Computed properties of In4GaAlP6 (Cm)

The starting structure is that of In2GaAs3 (I-4m2), with As replaced by P and half of the Ga replaced by Al in one ordered arrangement.

We optimised the atoms and lattice with plane-wave PBEsol in our DFT code, keeping the symmetry. We then ran the hybrid HSE06@PBE (GPAW) on the result. For comparison we relaxed it with the machine-learned potential PET-OMAD-S.

Computing times, on virtual CPUs of a shared Intel Xeon (Granite Rapids) server
Method | k-points | One run
PBEsol (our DFT code) | 6×3×6 | 2.8 min on 1 CPU
r2SCAN+D3(BJ) (our DFT code) | 6×3×6 | 2 min on 1 CPU
HSE06@PBE (GPAW) | 3×2×3 | not given
PET-OMAD-S | n/a | under 1 s on 1 CPU
One run is the wall time to compute the 12-atom cell from scratch, at fixed geometry with those k-points, plus any analysis of its bands, orbitals and charges, which differs between methods.

The formation energy's elemental references include orthorhombic P.

The crystal is monoclinic (Cm). Its primitive cell in extended XYZ format, in Å:
12
Lattice="0 4.0519 0 -8.104 0 0 2.026 -2.0259 8.6139" pbc="T T T"
Al -8.104 0 0.002
P -6.078 0 4.309
P -4.05 2.026 7.335
P -4.053 2.026 1.281
P -2.026 0 4.304
P -0.002 2.026 7.336
P 0.001 2.026 1.275
Ga -2.027 2.026 8.613
In -6.079 2.026 2.801
In -4.049 0 5.814
In -2.025 2.026 2.798
In -0.003 0 5.815

Property | PBEsol | HSE06@PBE | PET-OMAD-S
Band gap (eV) | 0.96 | 1.78 | n/a
Formation energy (eV/atom) | −0.286 | n/a | −0.281
Volume per atom (Å³) | 23.57 | n/a | 23.59
Bulk modulus (GPa) | 73 | n/a | 70
Harmonic-mean electron mass (m_e) | 0.090 | n/a | n/a

In PBEsol the gap is direct; the valence edge is mainly P p; the conduction edge is mainly P s and In s. r2SCAN+D3(BJ) in our DFT code disagrees on the formation energy, giving −0.430 eV/atom. The tight-binding model GFN1-xTB has no result, as it failed a test of convergence.

At 0 K, PBEsol finds no imaginary vibration at the zone centre.